Relaxed structures: CsK2Br3

Films of CsK2Br3 with (010) faces were cut to different thicknesses. Each has the bulk's composition, and bare surfaces. The in-plane lattice was held at the bulk's, and all atoms relaxed.

The (010) surface of CsK2Br3 (Immm), 3.4 Å film, relaxed in HSE06:
6
Lattice="14.6777 0 0 0 4.8476 0 0 0 13" pbc="T T F"
Br 0 0 6.5
Br 4.64 0 6.5
Br 10.038 0 6.5
K 2.335 2.424 6.5
Cs 7.339 2.424 6.5
K 12.343 2.424 6.5

The (010) surface of CsK2Br3 (Immm), 3.4 Å film, relaxed in PBEsol:
6
Lattice="14.4062 0 0 0 4.7575 0 0 0 13" pbc="T T F"
Br 0 0 6.5
Br 4.562 0 6.5
Br 9.845 0 6.5
K 2.293 2.379 6.5
Cs 7.203 2.379 6.5
K 12.113 2.379 6.5

The (010) surface of CsK2Br3 (Immm), 3.4 Å film, relaxed in r2SCAN:
6
Lattice="14.6008 0 0 0 4.8033 0 0 0 13" pbc="T T F"
Br 0 0 6.5
Br 4.599 0 6.5
Br 10.002 0 6.5
K 2.314 2.402 6.5
Cs 7.3 2.402 6.5
K 12.287 2.402 6.5

The (010) surface of CsK2Br3 (Immm), 3.4 Å film, relaxed in r2SCAN+D4:
6
Lattice="14.5368 0 0 0 4.7831 0 0 0 13" pbc="T T F"
Br 0 0 6.5
Br 4.576 0 6.5
Br 9.961 0 6.5
K 2.302 2.392 6.5
Cs 7.268 2.392 6.5
K 12.235 2.392 6.5

The (010) surface of CsK2Br3 (Immm), 6.9 Å film, relaxed in HSE06:
12
Lattice="14.6777 0 0 0 4.8476 0 0 0 16.4256" pbc="T T F"
Cs 7.339 2.424 6.194
Br 4.651 0 6.425
Br 10.027 0 6.425
Br 0 0 6.668
K 2.36 2.424 6.722
K 12.318 2.424 6.722
K 4.979 0 9.704
K 9.698 0 9.704
Br 7.339 2.424 9.758
Br 2.688 2.424 10.001
Br 11.99 2.424 10.001
Cs 0 0 10.232

The (010) surface of CsK2Br3 (Immm), 6.9 Å film, relaxed in PBEsol:
12
Lattice="14.4062 0 0 0 4.7575 0 0 0 16.4256" pbc="T T F"
Cs 7.203 2.379 6.234
Br 4.57 0 6.461
Br 9.836 0 6.461
Br 0 0 6.698
K 2.316 2.379 6.742
K 12.09 2.379 6.742
K 4.887 0 9.684
K 9.519 0 9.684
Br 7.203 2.379 9.728
Br 2.633 2.379 9.965
Br 11.774 2.379 9.965
Cs 0 0 10.192

The (010) surface of CsK2Br3 (Immm), 6.9 Å film, relaxed in r2SCAN:
12
Lattice="14.6008 0 0 0 4.8033 0 0 0 16.4256" pbc="T T F"
Cs 7.3 2.402 6.165
Br 4.612 0 6.441
Br 9.989 0 6.441
Br 0 0 6.704
K 2.338 2.402 6.732
K 12.263 2.402 6.732
K 4.962 0 9.694
K 9.639 0 9.694
Br 7.3 2.402 9.722
Br 2.689 2.402 9.984
Br 11.912 2.402 9.984
Cs 0 0 10.261

The (010) surface of CsK2Br3 (Immm), 6.9 Å film, relaxed in r2SCAN+D4:
12
Lattice="14.5368 0 0 0 4.7831 0 0 0 16.4256" pbc="T T F"
Cs 7.268 2.392 6.153
Br 4.589 0 6.444
Br 9.948 0 6.444
Br 0 0 6.72
K 2.325 2.392 6.736
K 12.212 2.392 6.736
K 4.943 0 9.69
K 9.593 0 9.69
Br 7.268 2.392 9.706
Br 2.68 2.392 9.981
Br 11.857 2.392 9.981
Cs 0 0 10.273

The (010) surface of CsK2Br3 (Immm), 10.3 Å film, relaxed in HSE06:
18
Lattice="14.6777 0 0 0 4.8476 0 0 0 19.8511" pbc="T T F"
Br 0 0 6.37
Cs 7.339 2.424 6.353
Br 4.666 0 6.545
Br 10.011 0 6.545
K 2.384 2.424 6.602
K 12.294 2.424 6.602
Cs 0 0 9.926
K 4.929 0 9.926
K 9.749 0 9.926
Br 2.639 2.424 9.926
Br 7.339 2.424 9.926
Br 12.039 2.424 9.926
K 2.384 2.424 13.249
K 12.294 2.424 13.249
Br 4.666 0 13.306
Br 10.011 0 13.306
Br 0 0 13.481
Cs 7.339 2.424 13.498

The (010) surface of CsK2Br3 (Immm), 10.3 Å film, relaxed in PBEsol:
18
Lattice="14.4062 0 0 0 4.7575 0 0 0 19.8511" pbc="T T F"
Br 0 0 6.43
Cs 7.203 2.379 6.424
Br 4.584 0 6.617
Br 9.823 0 6.617
K 2.335 2.379 6.661
K 12.071 2.379 6.661
Cs 0 0 9.926
K 4.844 0 9.926
K 9.562 0 9.926
Br 2.592 2.379 9.926
Br 7.203 2.379 9.926
Br 11.814 2.379 9.926
Br 4.584 0 13.235
Br 9.823 0 13.235
K 2.335 2.379 13.19
K 12.071 2.379 13.19
Br 0 0 13.421
Cs 7.203 2.379 13.427

The (010) surface of CsK2Br3 (Immm), 10.3 Å film, relaxed in r2SCAN:
18
Lattice="14.6008 0 0 0 4.8033 0 0 0 19.8511" pbc="T T F"
Br 0 0 6.384
Cs 7.3 2.402 6.357
Br 4.626 0 6.586
Br 9.974 0 6.586
K 2.361 2.402 6.626
K 12.24 2.402 6.626
Cs 0 0 9.926
K 4.916 0 9.926
K 9.685 0 9.926
Br 2.643 2.402 9.926
Br 7.3 2.402 9.926
Br 11.958 2.402 9.926
K 2.361 2.402 13.225
K 12.24 2.402 13.225
Br 4.626 0 13.265
Br 9.974 0 13.265
Br 0 0 13.468
Cs 7.3 2.402 13.494

The (010) surface of CsK2Br3 (Immm), 10.3 Å film, relaxed in r2SCAN+D4:
18
Lattice="14.5368 0 0 0 4.7831 0 0 0 19.8511" pbc="T T F"
Br 0 0 6.39
Cs 7.268 2.392 6.361
Br 4.604 0 6.602
Br 9.933 0 6.602
K 2.348 2.392 6.634
K 12.189 2.392 6.634
Cs 0 0 9.926
K 4.899 0 9.926
K 9.638 0 9.926
Br 2.634 2.392 9.926
Br 7.268 2.392 9.926
Br 11.903 2.392 9.926
Br 4.604 0 13.249
Br 9.933 0 13.249
K 2.348 2.392 13.217
K 12.189 2.392 13.217
Br 0 0 13.461
Cs 7.268 2.392 13.49

The (010) surface of CsK2Br3 (Immm), 13.7 Å film, relaxed in HSE06:
24
Lattice="14.6777 0 0 0 4.8476 0 0 0 23.2767" pbc="T T F"
Cs 7.339 2.424 6.22
Br 0 0 6.427
Br 4.655 0 6.491
Br 10.023 0 6.491
K 2.376 2.424 6.637
K 12.302 2.424 6.637
K 4.919 0 9.849
K 9.759 0 9.849
Br 7.339 2.424 9.753
Cs 0 0 9.983
Br 2.648 2.424 9.975
Br 12.03 2.424 9.975
Br 4.691 0 13.302
Br 9.987 0 13.302
Cs 7.339 2.424 13.294
K 2.42 2.424 13.428
K 12.258 2.424 13.428
Br 0 0 13.523
K 4.963 0 16.64
K 9.715 0 16.64
Br 2.684 2.424 16.786
Br 7.339 2.424 16.849
Br 11.994 2.424 16.786
Cs 0 0 17.057

The (010) surface of CsK2Br3 (Immm), 13.7 Å film, relaxed in PBEsol:
24
Lattice="14.4062 0 0 0 4.7575 0 0 0 23.2767" pbc="T T F"
Cs 7.203 2.379 6.314
Br 0 0 6.522
Br 4.576 0 6.596
Br 9.831 0 6.596
K 2.33 2.379 6.733
K 12.076 2.379 6.733
Br 7.203 2.379 9.779
K 4.837 0 9.888
K 9.569 0 9.888
Cs 0 0 10.016
Br 2.6 2.379 10.013
Br 11.807 2.379 10.013
Br 4.603 0 13.263
Br 9.803 0 13.263
Cs 7.203 2.379 13.261
K 2.366 2.379 13.389
K 12.04 2.379 13.389
Br 0 0 13.498
K 4.873 0 16.543
K 9.533 0 16.543
Br 2.627 2.379 16.681
Br 11.779 2.379 16.681
Br 7.203 2.379 16.755
Cs 0 0 16.963

The (010) surface of CsK2Br3 (Immm), 13.7 Å film, relaxed in r2SCAN:
24
Lattice="14.6008 0 0 0 4.8033 0 0 0 23.2767" pbc="T T F"
Cs 7.3 2.402 6.224
Br 0 0 6.457
Br 4.619 0 6.55
Br 9.982 0 6.55
K 2.356 2.402 6.68
K 12.245 2.402 6.68
Br 7.3 2.402 9.75
K 4.908 0 9.872
K 9.693 0 9.872
Cs 0 0 9.999
Br 2.651 2.402 9.995
Br 11.95 2.402 9.995
Br 4.649 0 13.282
Br 9.951 0 13.282
Cs 7.3 2.402 13.278
K 2.392 2.402 13.404
K 12.209 2.402 13.404
Br 0 0 13.527
K 4.944 0 16.596
K 9.656 0 16.596
Br 2.682 2.402 16.727
Br 11.919 2.402 16.727
Br 7.3 2.402 16.82
Cs 0 0 17.053

The (010) surface of CsK2Br3 (Immm), 13.7 Å film, relaxed in r2SCAN+D4:
24
Lattice="14.5368 0 0 0 4.7831 0 0 0 23.2767" pbc="T T F"
Cs 7.268 2.392 6.232
Br 0 0 6.471
Br 4.597 0 6.575
Br 9.94 0 6.575
K 2.343 2.392 6.698
K 12.193 2.392 6.698
Br 7.268 2.392 9.751
K 4.891 0 9.881
K 9.646 0 9.881
Cs 0 0 10.007
Br 2.642 2.392 10.003
Br 11.895 2.392 10.003
Br 4.626 0 13.273
Br 9.911 0 13.273
Cs 7.268 2.392 13.27
K 2.377 2.392 13.396
K 12.16 2.392 13.396
Br 0 0 13.525
K 4.925 0 16.579
K 9.612 0 16.579
Br 2.671 2.392 16.702
Br 11.865 2.392 16.702
Br 7.268 2.392 16.806
Cs 0 0 17.044
